Relaxed structures: TiC

In TiC, every Ti atom was replaced by V or Nb. Each began in the structure of TiC, and the atoms and the lattice relaxed within its symmetry.

VC (Fm-3m), held on the lattice of TiC, relaxed in PBE (GPAW):
{"group": "Fm-3m", "cell": {"a": 4.336}, "sites": [["C", "4b", 0, 0, 0.5], ["V", "4a", 0, 0, 0]]}
